Relaxed structures: MgCd4STe4

One point defect at a time was put into MgCd4STe4: Cd vacancy (site 1 of 4); Cd vacancy (site 4 of 4); Te vacancy (site 2 of 4). The perfect cell has 30 atoms. Its lattice was held, and the atoms relaxed.

MgCd4STe4 (Cm), relaxed in PBE:
{"group": "Cm", "cell": {"a": 15.133, "b": 4.571, "c": 11.181, "beta": 119.72}, "sites": [["Cd", "2a", 0.1036, 0.5, 0.3957], ["Cd", "2a", 0.1832, 0, 0.7987], ["Cd", "2a", 0.4128, 0, 0.6218], ["Cd", "2a", 0.4953, 0.5, 0.9768], ["Mg", "2a", 0.3045, 0.5, 0.2058], ["S", "2a", 0.4968, 0.5, 0.7466], ["Te", "2a", 0.0995, 0.5, 0.138], ["Te", "2a", 0.2049, 0, 0.5577], ["Te", "2a", 0.2962, 0.5, 0.9496], ["Te", "2a", 0.4032, 0, 0.3592]]}

A neutral Cd vacancy (site 1 of 4) in MgCd4STe4 (Cm), 30-atom cell, relaxed in PBE:
29
Lattice="-7.5663 -6.8567 0.0156 -7.5663 6.8567 0.0156 5.5229 0 -9.7215" pbc="T T T"
Te -1.37 -4.789 -8.429
Te -1.328 0 -8.382
Te -1.37 4.789 -8.429
Mg 1.447 0 -7.826
Mg -6.223 -2.261 -7.701
Mg -6.223 2.261 -7.701
Te -5.507 -4.574 -6.245
Te -5.485 0 -6.187
Te -5.507 4.574 -6.245
Cd -2.654 -4.554 -5.925
Cd -2.654 4.554 -5.925
Cd -2.64 0 -5.838
Te -2.013 -2.297 -4.267
Te -9.582 0 -4.293
Te -2.013 2.297 -4.267
Cd -6.753 -4.663 -3.63
Cd -6.792 0 -3.619
Cd -6.753 4.663 -3.63
S -6.221 -2.31 -2.429
S 1.383 0 -2.437
S -6.221 2.31 -2.429
Cd -11.279 0 -1.977
Cd -3.696 -2.2 -1.869
Cd -3.696 2.2 -1.869
Te -10.373 -2.289 -0.463
Te -2.584 0 -0.472
Te -10.373 2.289 -0.463
Cd -7.508 -2.399 -0.169
Cd -7.508 2.399 -0.169

A neutral Cd vacancy (site 4 of 4) in MgCd4STe4 (Cm), 30-atom cell, spin-polarized, relaxed in PBE:
29
Lattice="-7.5663 -6.8567 0.0156 -7.5663 6.8567 0.0156 5.5229 0 -9.7215" pbc="T T T"
Te -1.292 -4.564 -8.351
Te -1.292 4.564 -8.351
Te -1.466 0 -8.145
Mg -6.102 -2.221 -7.666
Mg 1.306 0 -7.687
Mg -6.102 2.221 -7.666
Te -5.501 -4.564 -6.2
Te -5.229 0 -6.191
Te -5.501 4.564 -6.2
Cd -2.66 -4.485 -5.828
Cd -2.66 4.485 -5.828
Te -2.07 -2.08 -4.403
Te -2.07 2.08 -4.403
Te -9.57 0 -4.303
Cd -6.726 0 -3.77
Cd -6.881 -4.559 -3.654
Cd -6.881 4.559 -3.654
S -6.218 -2.272 -2.445
S 1.335 0 -2.449
S -6.218 2.272 -2.445
Cd -3.651 -2.282 -2.041
Cd -3.651 2.282 -2.041
Cd -11.25 0 -1.939
Te -10.343 -2.298 -0.493
Te -2.863 0 -0.469
Te -10.343 2.298 -0.493
Cd -7.448 -2.192 -0.162
Cd 0.016 0 -0.209
Cd -7.448 2.192 -0.162

A neutral Te vacancy (site 2 of 4) in MgCd4STe4 (Cm), 30-atom cell, relaxed in PBE:
29
Lattice="-7.5663 -6.8567 0.0156 -7.5663 6.8567 0.0156 5.5229 0 -9.7215" pbc="T T T"
Te -1.381 -0.26 -8.532
Te -1.381 4.831 -8.532
Mg -6.248 -2.249 -7.82
Mg 1.318 -0.036 -7.836
Mg -5.726 2.286 -7.623
Te -5.587 -4.571 -6.331
Te -5.526 -0.049 -6.193
Te -5.526 4.62 -6.193
Cd -2.634 0.018 -6.012
Cd -2.634 4.553 -6.012
Cd -2.985 -4.571 -5.327
Te -2.059 2.286 -4.364
Te -2.008 -2.199 -4.279
Te -9.574 -0.086 -4.263
Cd -6.813 -4.571 -3.721
Cd -6.776 -0.023 -3.565
Cd -6.776 4.594 -3.565
S -6.199 -6.81 -2.45
S -6.199 -2.332 -2.45
S -6.241 2.286 -2.417
Cd -3.69 -2.203 -1.913
Cd -11.256 -0.082 -1.897
Cd -3.701 2.286 -1.942
Te -10.297 -2.334 -0.469
Te -2.731 0.049 -0.485
Te -10.373 2.286 -0.506
Cd -7.401 -6.012 -0.153
Cd -7.401 -3.13 -0.153
Cd -7.467 2.286 -0.111
